Nb4CN (P21/m)

The starting structure is that of Nb2N (P-3m1), with 1/2 of the N replaced by C in one ordered arrangement.

How was it computed?
Our DFT code relaxed the cell in r2SCAN, with our DFT code's soft PAW datasets, plane waves to 500 eV, Gaussian smearing of 0.1 eV. A copy was also relaxed with PBEsol (our DFT code) and the machine-learned potential PET-OMAD-S.

Computing times, on virtual CPUs of a shared Intel Xeon (Granite Rapids) server
Method | k-points | One run
r2SCAN (our DFT code) | 6×10×3 | 2.1 min on 2 CPUs
r2SCAN (VASP) | 6×10×3 | not given
PBEsol (our DFT code) | 6×10×3 | 90 s on 1 CPU
r2SCAN+rVV10 (our DFT code) | 6×10×3 | 2.1 min on 1 CPU
PET-OMAD-S | n/a | under 1 s on 1 CPU
One run is the wall time to compute the 12-atom cell from scratch, at fixed geometry with those k-points, plus any analysis of its bands, orbitals and charges, which differs between methods.

The formation energy's elemental references include diamond-cubic C. The density of states is a broadened average over interpolated bands, and can be 20% or more from the value at the Fermi level itself.

What does the calculation predict?
Property | r2SCAN | PBEsol | PET-OMAD-S
Formation energy (eV/atom) | −0.782 | −0.759 | −0.752
Volume per atom (Å³) | 13.90 | 13.63 | 13.59
Bulk modulus (GPa) | n/a | 243 | 204
Density of states within 0.4 eV of E_F (states/eV per atom) | 0.41 | 0.43 | n/a
Shear modulus (GPa) | n/a | 120 | 65
Debye temperature from elasticity (K) | n/a | 535 | 396

It has no band gap in r2SCAN, and the states at the Fermi level are mainly Nb d.

What is known of its stability?
At 0 K, PBEsol finds no imaginary vibration at the zone centre.

Where are the atoms?
The crystal is monoclinic (P21/m). Its primitive cell in extended XYZ format, in Å:
12
Lattice="4.9195 0 -0.0041 0 3.1268 0 -0.009 0 10.8442" pbc="T T T"
C 2.45 0.782 6.779
C 2.461 2.345 4.061
N 2.446 2.345 9.483
N 2.465 0.782 1.358
Nb 3.668 0.782 8.599
Nb 1.217 2.345 7.698
Nb 3.681 2.345 5.875
Nb 1.229 0.782 4.965
Nb 3.694 0.782 3.142
Nb 1.242 2.345 2.241
Nb 3.687 2.345 0.444
Nb 1.224 0.782 10.396